Relaxed structures: FeCo4Ge3

In FeCo4Ge3, every Co atom was replaced by Mn, Ni, Rh or Ir. Each began in the structure of FeCo4Ge3, and the atoms and the lattice relaxed within its symmetry.

FeCo4Ge3 (P4/mmm), spin-polarized, relaxed in HSEsol:
{"group": "P4/mmm", "cell": {"a": 2.882, "c": 11.252}, "sites": [["Co", "2h", 0.5, 0.5, 0.1219], ["Co", "2h", 0.5, 0.5, 0.3749], ["Fe", "1a", 0, 0, 0], ["Ge", "1b", 0, 0, 0.5], ["Ge", "2g", 0, 0, 0.2462]]}

FeMn4Ge3 (P4/mmm), spin-polarized, relaxed in r2SCAN (doubtful):
{"group": "P4/mmm", "cell": {"a": 3.237, "c": 10.929}, "sites": [["Fe", "1a", 0, 0, 0], ["Ge", "1b", 0, 0, 0.5], ["Ge", "2g", 0, 0, 0.2369], ["Mn", "2h", 0.5, 0.5, 0.123], ["Mn", "2h", 0.5, 0.5, 0.3799]]}

FeMn4Ge3 (P4/mmm), spin-polarized, relaxed in HSE06 (doubtful):
{"group": "P4/mmm", "cell": {"a": 3.321, "c": 11.907}, "sites": [["Fe", "1a", 0, 0, 0], ["Ge", "1b", 0, 0, 0.5], ["Ge", "2g", 0, 0, 0.2277], ["Mn", "2h", 0.5, 0.5, 0.114], ["Mn", "2h", 0.5, 0.5, 0.3658]]}

FeMn4Ge3 (P4/mmm), spin-polarized, relaxed in HSEsol (doubtful):
{"group": "P4/mmm", "cell": {"a": 3.199, "c": 12.16}, "sites": [["Fe", "1a", 0, 0, 0], ["Ge", "1b", 0, 0, 0.5], ["Ge", "2g", 0, 0, 0.2212], ["Mn", "2h", 0.5, 0.5, 0.1095], ["Mn", "2h", 0.5, 0.5, 0.3596]]}

FeNi4Ge3 (P4/mmm), spin-polarized, unstable to distortion according to a learned potential, relaxed in r2SCAN:
{"group": "P4/mmm", "cell": {"a": 3.017, "c": 10.811}, "sites": [["Fe", "1a", 0, 0, 0], ["Ge", "1b", 0, 0, 0.5], ["Ge", "2g", 0, 0, 0.2393], ["Ni", "2h", 0.5, 0.5, 0.117], ["Ni", "2h", 0.5, 0.5, 0.3722]]}

FeNi4Ge3 (P4/mmm), spin-polarized, unstable to distortion according to a learned potential, relaxed in HSE06 (doubtful):
{"group": "P4/mmm", "cell": {"a": 3.009, "c": 10.93}, "sites": [["Fe", "1a", 0, 0, 0], ["Ge", "1b", 0, 0, 0.5], ["Ge", "2g", 0, 0, 0.242], ["Ni", "2h", 0.5, 0.5, 0.1187], ["Ni", "2h", 0.5, 0.5, 0.3703]]}

FeNi4Ge3 (P4/mmm), spin-polarized, unstable to distortion according to a learned potential, relaxed in HSEsol (doubtful):
{"group": "P4/mmm", "cell": {"a": 2.977, "c": 10.806}, "sites": [["Fe", "1a", 0, 0, 0], ["Ge", "1b", 0, 0, 0.5], ["Ge", "2g", 0, 0, 0.2415], ["Ni", "2h", 0.5, 0.5, 0.1187], ["Ni", "2h", 0.5, 0.5, 0.3708]]}

FeRh4Ge3 (P4/mmm), spin-polarized, unstable to distortion according to a learned potential, relaxed in r2SCAN:
{"group": "P4/mmm", "cell": {"a": 3.104, "c": 11.537}, "sites": [["Fe", "1a", 0, 0, 0], ["Ge", "1b", 0, 0, 0.5], ["Ge", "2g", 0, 0, 0.2432], ["Rh", "2h", 0.5, 0.5, 0.1251], ["Rh", "2h", 0.5, 0.5, 0.375]]}

FeRh4Ge3 (P4/mmm), spin-polarized, unstable to distortion according to a learned potential, relaxed in HSE06:
{"group": "P4/mmm", "cell": {"a": 3.096, "c": 11.517}, "sites": [["Fe", "1a", 0, 0, 0], ["Ge", "1b", 0, 0, 0.5], ["Ge", "2g", 0, 0, 0.2454], ["Rh", "2h", 0.5, 0.5, 0.1269], ["Rh", "2h", 0.5, 0.5, 0.3751]]}

FeRh4Ge3 (P4/mmm), spin-polarized, unstable to distortion according to a learned potential, relaxed in HSEsol:
{"group": "P4/mmm", "cell": {"a": 3.07, "c": 11.421}, "sites": [["Fe", "1a", 0, 0, 0], ["Ge", "1b", 0, 0, 0.5], ["Ge", "2g", 0, 0, 0.2451], ["Rh", "2h", 0.5, 0.5, 0.1265], ["Rh", "2h", 0.5, 0.5, 0.3749]]}

FeIr4Ge3 (P4/mmm), spin-polarized, unstable to distortion according to a learned potential, relaxed in r2SCAN (doubtful):
{"group": "P4/mmm", "cell": {"a": 3.136, "c": 11.559}, "sites": [["Fe", "1a", 0, 0, 0], ["Ge", "1b", 0, 0, 0.5], ["Ge", "2g", 0, 0, 0.2432], ["Ir", "2h", 0.5, 0.5, 0.124], ["Ir", "2h", 0.5, 0.5, 0.3755]]}

FeIr4Ge3 (P4/mmm), spin-polarized, unstable to distortion according to a learned potential, relaxed in HSEsol (doubtful):
{"group": "P4/mmm", "cell": {"a": 3.104, "c": 11.461}, "sites": [["Fe", "1a", 0, 0, 0], ["Ge", "1b", 0, 0, 0.5], ["Ge", "2g", 0, 0, 0.2444], ["Ir", "2h", 0.5, 0.5, 0.1258], ["Ir", "2h", 0.5, 0.5, 0.3757]]}

FeRh4Ge3 (P4/mmm), held on the lattice of FeCo4Ge3, spin-polarized, relaxed in PBEsol:
{"group": "P4/mmm", "cell": {"a": 2.889, "c": 11.209}, "sites": [["Fe", "1a", 0, 0, 0], ["Ge", "1b", 0, 0, 0.5], ["Ge", "2g", 0, 0, 0.2434], ["Rh", "2h", 0.5, 0.5, 0.1262], ["Rh", "2h", 0.5, 0.5, 0.3748]]}

FeRh4Ge3 (P4/mmm), held on the lattice of FeCo4Ge3, spin-polarized, relaxed in r2SCAN:
{"group": "P4/mmm", "cell": {"a": 2.908, "c": 11.341}, "sites": [["Fe", "1a", 0, 0, 0], ["Ge", "1b", 0, 0, 0.5], ["Ge", "2g", 0, 0, 0.2451], ["Rh", "2h", 0.5, 0.5, 0.1264], ["Rh", "2h", 0.5, 0.5, 0.3748]]}

FeRh4Ge3 (P4/mmm), held on the lattice of FeCo4Ge3, spin-polarized, relaxed in HSE06:
{"group": "P4/mmm", "cell": {"a": 2.917, "c": 11.367}, "sites": [["Fe", "1a", 0, 0, 0], ["Ge", "1b", 0, 0, 0.5], ["Ge", "2g", 0, 0, 0.2461], ["Rh", "2h", 0.5, 0.5, 0.1268], ["Rh", "2h", 0.5, 0.5, 0.3748]]}

FeRh4Ge3 (P4/mmm), held on the lattice of FeCo4Ge3, spin-polarized, relaxed in HSEsol:
{"group": "P4/mmm", "cell": {"a": 2.883, "c": 11.243}, "sites": [["Fe", "1a", 0, 0, 0], ["Ge", "1b", 0, 0, 0.5], ["Ge", "2g", 0, 0, 0.2459], ["Rh", "2h", 0.5, 0.5, 0.1266], ["Rh", "2h", 0.5, 0.5, 0.3747]]}
